Relaxed structures: HfTiZr2Si4O16

One point defect at a time was put into HfTiZr2Si4O16: O vacancy (site 3 of 8); Si vacancy (site 1 of 3). The perfect cell has 24 atoms. Its lattice was held, and the atoms relaxed.

A neutral O vacancy (site 3 of 8) in HfTiZr2Si4O16 (C2), 24-atom cell, relaxed in PBE:
23
Lattice="-2.3614 2.3621 5.2772 2.3614 -2.3621 5.2772 4.7228 4.7243 0" pbc="T T T"
O 1.206 0.768 0.841
O 3.496 3.961 0.823
Si 0.028 2.356 2.645
O 3.943 3.572 3.448
O 0.752 1.116 3.468
O 1.571 -1.128 4.495
O 3.124 1.143 4.474
O 3.131 5.78 4.528
Si 2.261 2.493 5.12
Ti 0.005 0.003 5.318
Hf 4.688 0.02 5.299
Si 2.364 7.075 5.285
O 1.077 1.559 6.03
O 3.612 3.206 5.99
O 1.138 -0.721 7.099
O 3.621 0.772 7.131
O 1.16 3.936 7.071
O 3.599 5.462 7.121
Zr 0 2.338 7.927
Zr 4.774 2.396 7.891
Si 2.366 4.7 7.928
O 3.136 3.46 8.749
O 1.667 1.203 8.798

A neutral Si vacancy (site 1 of 3) in HfTiZr2Si4O16 (C2), 24-atom cell, spin-polarized, relaxed in PBE:
23
Lattice="-2.3614 2.3621 5.2772 2.3614 -2.3621 5.2772 4.7228 4.7243 0" pbc="T T T"
O 1.312 0.889 0.923
O 3.411 3.835 0.923
Zr 2.285 0.063 2.637
Zr 2.438 4.661 2.637
O 0.633 1.242 3.495
O 4.089 3.482 3.495
O 1.375 -0.911 4.442
O 3.081 1.141 4.425
O 1.642 3.583 4.425
O 3.348 5.636 4.442
Ti 0 0 5.343
Si 2.361 2.362 5.283
O 1.111 1.615 6.092
O 3.612 3.11 6.092
O 1.053 -0.769 7.077
O 3.492 0.689 7.053
O 1.231 4.035 7.053
O 3.67 5.493 7.077
Si 2.219 0.039 7.889
Si 2.504 4.686 7.889
O 1.529 1.265 8.729
O 3.194 3.46 8.729
Hf 2.361 2.362 10.49
